Tetragonal Ga4Sn3Ge from first principles

This crystal was modelled from InSn (I-4m2; itself made from Sn by substitution) by replacing 25% of the Sn by Pb in an ordered pattern, then replacing In by Ga, then replacing Pb by Ge.

Method
The DFT code relaxed the cell in PBEsol, with the DFT code's soft PAW datasets, plane waves to 420 eV, Gaussian smearing of 0.1 eV. A copy was also relaxed with the machine-learned potential PET-OMAD-S and r2SCAN.

Computing times, on virtual CPUs of a shared Intel Xeon (Granite Rapids) server
Method | k-points | One run
PBEsol | 8×8×8 | 2.8 min on 1 CPU
r2SCAN | 8×8×8 | 2.4 min on 1 CPU
PET-OMAD-S | n/a | under 1 s on 1 CPU
One run is the wall time to compute the 8-atom cell from scratch, at fixed geometry with those k-points, plus any analysis of its bands, orbitals and charges, which differs between methods.

The density of states is a broadened average over interpolated bands, and can be 20% or more from the value at the Fermi level itself.

Structure
The crystal is tetragonal (I-42m). Its primitive cell in JSON:
{"lattice_angstrom": [[0.0, 5.3557, 2.9966], [0.0, -5.3557, 2.9966], [5.3557, 0.0, -2.9966]], "species": ["Ga", "Ga", "Ga", "Ga", "Ge", "Sn", "Sn", "Sn"], "fractional": [[0.0359, 0.0359, 0.0307], [0.7141, 0.2448, 0.5], [0.5052, 0.5052, 0.9693], [0.2448, 0.7141, 0.5], [0.375, 0.375, 0.5], [0.125, 0.625, 0.0], [0.875, 0.875, 0.5], [0.625, 0.125, 0.0]]}

Properties
Formation energy (eV/atom): PBEsol gives 0.053, PET-OMAD-S gives 0.052, r2SCAN gives 0.173
Volume per atom (Å³): PBEsol gives 21.49, PET-OMAD-S gives 21.52, r2SCAN gives 21.97
Density of states at E_F (states/eV per atom): PBEsol gives 0.44, r2SCAN gives 0.39

It has no band gap in PBEsol, and the states at the Fermi level are mainly Sn p and Ga p. With 11×11×11 k-points in place of 8×8×8, PBEsol gives a density of states at E_F of 0.48 states/eV per atom.

Stability
At 0 K, PET-OMAD-S finds almost no stiffness against one strain. In PBEsol it is unstable against its elements.